Relaxed structures: WS2

A second layer was laid on a sheet of WS2, in different stackings. The atoms and the in-plane lattice relaxed, and the threefold axis kept the layers from sliding.

A sheet of WS2, two layers, turned 180°, S over a hollow, relaxed in PBE+D3(BJ) (GPAW):
6
Lattice="-1.5791 -2.735 0 3.1581 0 0 0 0 22.2742" pbc="T T F"
S 0 0 6.488
W 1.579 -0.912 8.066
S 0 0 9.639
S 0 -1.823 12.635
W 1.579 -0.912 14.208
S 0 -1.823 15.786
